Computed properties of La3GaO (Pm-3m)

La3GaO was modelled from La3InO (Pm-3m) by replacing In by Ga.

Structure relaxed by r2SCAN in our DFT code. Relaxed separately: the hybrid HSE06 (our DFT code).

Computing times, on virtual CPUs of a shared AMD EPYC server
Method | k-points | One run
r2SCAN (our DFT code) | 7×7×7 | 17 s on 1 CPU
r2SCAN+SOC (our DFT code) | 7×7×7 | 32 s on 1 CPU
mBEEF (VASP) | 7×7×7 | not given
HSE06 (our DFT code) | 6×6×6 | 42 s on 2 CPUs
sX-LDA (VASP) | 6×6×6 | not given
One run is the wall time to compute the 5-atom cell from scratch, at fixed geometry with those k-points, plus any analysis of its bands, orbitals and charges, which differs between methods. sX-LDA (VASP) takes its exact exchange from every second k-point along each axis.

The plasma energy is the unscreened one, from the bands' slopes on the Fermi surface, which was sampled on a fine grid of its own, and not on the k-mesh. It is not the plasmon's energy, which is shifted by transitions between bands. Among metals that have been measured, Drude fits to optical data mostly come within 10% of such values for simple and noble metals. They are up to about 40% lower for transition metals and their compounds, and lower still for strongly correlated ones. The resistivity is only the part that phonons cause in a perfect, ordered crystal, by the Boltzmann equation with harmonic phonons and no thermal expansion. In tests, half of 74 compounds measured 1.1 to 2 times r2SCAN's value, or 1.2 to 2.1 times PBEsol's, in part from their defects. A quarter measured more, carbides often several times as much, and a few about a third less than was computed. Oxides are less sure: in IrO₂, both functionals give only about a quarter of a clean crystal's value. HSE06 tends to make a metal's bands too wide and its moments too large, so a GGA is often nearer to measurement.

The crystal is cubic (Pm-3m). Its primitive cell in extended XYZ format, in Å:
5
Lattice="5.0086 0 0 0 5.0086 0 0 0 5.0086" pbc="T T T"
O 2.504 2.504 2.504
Ga 0 0 0
La 0 2.504 2.504
La 2.504 0 2.504
La 2.504 2.504 0

Property | Method and value
Formation energy (eV/atom) | r2SCAN gives −1.525, HSE06 gives −1.460
Volume per atom (Å³) | r2SCAN gives 25.13, HSE06 gives 25.04
Resistivity from phonons at 300 K (mean over directions), in μΩ cm | r2SCAN gives 28.5
Drude plasma energy (mean over directions), in eV | r2SCAN gives 3.96

It has no band gap in r2SCAN, and the states at the Fermi level are mainly La d. It has none in HSE06 or sX-LDA either.

At 0 K, r2SCAN finds no imaginary vibration in a supercell of 40 atoms, though the machine-learned potential SevenNet-l3i5 finds a vibration that is very soft or unstable.